Trigonal CuScNCl from first principles

CuScNCl was modelled from CuAlNCl (P3m1; itself made from BeO by substitution) by replacing Al by Sc.

We optimised the atoms and lattice with plane-wave PBE in ABINIT, keeping the symmetry. We then ran the hybrid HSEsol (VASP) on the result. For comparison we relaxed it with the machine-learned potential PET-OMat-S.

A machine-learned potential finds that this structure, once disturbed, distorts and gains at least 14 meV per atom.

{"space_group": "P3m1 (No. 156)", "abc_angstrom": [3.552, 3.552, 6.26], "angles": [90, 90, 120], "sites": [["N", "1c", 0.6667, 0.3333, 0.8834], ["Sc", "1b", 0.3333, 0.6667, 0.9396], ["Cl", "1b", 0.3333, 0.6667, 0.3528], ["Cu", "1c", 0.6667, 0.3333, 0.5792]]}

At 0 K, PBE in the program VASP finds it unstable, with imaginary vibration at the zone centre (down to 44i cm⁻¹), though local-orbital PBEsol in the program SIESTA finds no imaginary vibration at the zone centre.

Property | Method and value
Band gap (eV) | PBE gives 2.03, HSEsol gives 3.48
Formation energy (eV/atom) | PBE gives −1.036, PET-OMat-S gives −1.113
Volume per atom (Å³) | PBE gives 17.10, PET-OMat-S gives 17.05
Harmonic-mean electron mass (m_e) | PBE gives 0.476
Highest TO phonon at Γ (cm⁻¹) | PET-OMat-S gives 535

In PBE the gap is indirect; the valence edge is mainly Cu d and N p. Local-orbital PBEsol in the program SIESTA disagrees on the harmonic-mean electron mass, giving 0.706 m_e.

Computing times, on virtual CPUs of a shared server
Method | k-points | One run
PBE (ABINIT) | 10×10×5 | 3.3 min on 8 CPUs
HSEsol (VASP) | 6×6×3 | not given
PET-OMat-S | n/a | under 1 s on 1 CPU
One run is the wall time to compute the 4-atom cell from scratch, at fixed geometry with those k-points, plus any analysis of its bands, orbitals and charges, which differs between methods.